Relaxed structures: PdAu2

Films of PdAu2 with (001) faces were cut to different thicknesses. Each has the bulk's composition, and bare surfaces. The in-plane lattice was held at the bulk's, and all atoms relaxed.

PdAu2 (I4/mmm), relaxed in PBE (GPAW):
{"group": "I4/mmm", "cell": {"a": 2.95, "c": 11.858}, "sites": [["Au", "4e", 0, 0, 0.3374], ["Pd", "2a", 0, 0, 0]]}

The (001) surface of PdAu2 (I4/mmm), 5.9 Å film, relaxed in PBE (GPAW):
3
Lattice="2.9479 0 0 0 2.9479 0 0 0 16.8567" pbc="T T F"
Au 0 0 6.518
Pd 1.474 1.474 8.428
Au 0 0 10.339

The (001) surface of PdAu2 (I4/mmm), 11.8 Å film, relaxed in PBE (GPAW):
6
Lattice="2.9479 0 0 0 2.9479 0 0 0 22.7735" pbc="T T F"
Au 0 0 6.494
Pd 1.474 1.474 8.411
Au 0 0 10.348
Au 1.474 1.474 12.426
Pd 0 0 14.363
Au 1.474 1.474 16.28

The (001) surface of PdAu2 (I4/mmm), 17.8 Å film, relaxed in PBE (GPAW):
9
Lattice="2.9479 0 0 0 2.9479 0 0 0 28.6903" pbc="T T F"
Au 0 0 6.483
Pd 1.474 1.474 8.4
Au 0 0 10.334
Au 1.474 1.474 12.412
Pd 0 0 14.345
Au 1.474 1.474 16.278
Au 0 0 18.356
Pd 1.474 1.474 20.291
Au 0 0 22.207
